Relaxed structures: Pt

Biaxial strain was applied to pure Pt in the (001) plane. Positive strain is tensile. The atoms and the rest of the lattice relaxed, so that the only stress is the imposed one.

Pt (Fm-3m), -3% biaxial strain in the (001) plane, relaxed in PBEsol (our DFT code):
{"group": "I4/mmm", "cell": {"a": 2.687, "c": 4.082}, "sites": [["Pt", "2a", 0, 0, 0]]}

Pt (Fm-3m), -3% biaxial strain in the (001) plane, relaxed in PBE (Quantum ESPRESSO):
{"group": "I4/mmm", "cell": {"a": 2.721, "c": 4.134}, "sites": [["Pt", "2a", 0, 0, 0]]}

Pt (Fm-3m), -3% biaxial strain in the (001) plane, relaxed in r2SCAN (our DFT code):
{"group": "I4/mmm", "cell": {"a": 2.702, "c": 4.108}, "sites": [["Pt", "2a", 0, 0, 0]]}

Pt (Fm-3m), -1.5% biaxial strain in the (001) plane, relaxed in PBEsol (our DFT code):
{"group": "I4/mmm", "cell": {"a": 2.729, "c": 4.003}, "sites": [["Pt", "2a", 0, 0, 0]]}

Pt (Fm-3m), -1.5% biaxial strain in the (001) plane, relaxed in r2SCAN (our DFT code):
{"group": "I4/mmm", "cell": {"a": 2.744, "c": 4.028}, "sites": [["Pt", "2a", 0, 0, 0]]}

Pt (Fm-3m), +1.5% biaxial strain in the (001) plane, relaxed in PBEsol (our DFT code):
{"group": "I4/mmm", "cell": {"a": 2.812, "c": 3.832}, "sites": [["Pt", "2a", 0, 0, 0]]}

Pt (Fm-3m), +1.5% biaxial strain in the (001) plane, relaxed in PBE (Quantum ESPRESSO):
{"group": "I4/mmm", "cell": {"a": 2.847, "c": 3.88}, "sites": [["Pt", "2a", 0, 0, 0]]}

Pt (Fm-3m), +1.5% biaxial strain in the (001) plane, relaxed in r2SCAN (our DFT code):
{"group": "I4/mmm", "cell": {"a": 2.828, "c": 3.85}, "sites": [["Pt", "2a", 0, 0, 0]]}

Pt (Fm-3m), +3% biaxial strain in the (001) plane, relaxed in PBEsol (our DFT code):
{"group": "I4/mmm", "cell": {"a": 2.854, "c": 3.745}, "sites": [["Pt", "2a", 0, 0, 0]]}

Pt (Fm-3m), +3% biaxial strain in the (001) plane, relaxed in PBE (Quantum ESPRESSO):
{"group": "I4/mmm", "cell": {"a": 2.889, "c": 3.79}, "sites": [["Pt", "2a", 0, 0, 0]]}

Pt (Fm-3m), +3% biaxial strain in the (001) plane, relaxed in r2SCAN (our DFT code):
{"group": "I4/mmm", "cell": {"a": 2.87, "c": 3.759}, "sites": [["Pt", "2a", 0, 0, 0]]}

Pt (Fm-3m), +3% biaxial strain in the (001) plane, other dimensions held, relaxed in PBEsol (our DFT code):
{"group": "I4/mmm", "cell": {"a": 2.854, "c": 3.918}, "sites": [["Pt", "2a", 0, 0, 0]]}

Pt (Fm-3m), +3% biaxial strain in the (001) plane, other dimensions held, relaxed in PBE (Quantum ESPRESSO):
{"group": "I4/mmm", "cell": {"a": 2.889, "c": 3.967}, "sites": [["Pt", "2a", 0, 0, 0]]}

Pt (Fm-3m), +3% biaxial strain in the (001) plane, other dimensions held, relaxed in r2SCAN (our DFT code):
{"group": "I4/mmm", "cell": {"a": 2.87, "c": 3.94}, "sites": [["Pt", "2a", 0, 0, 0]]}
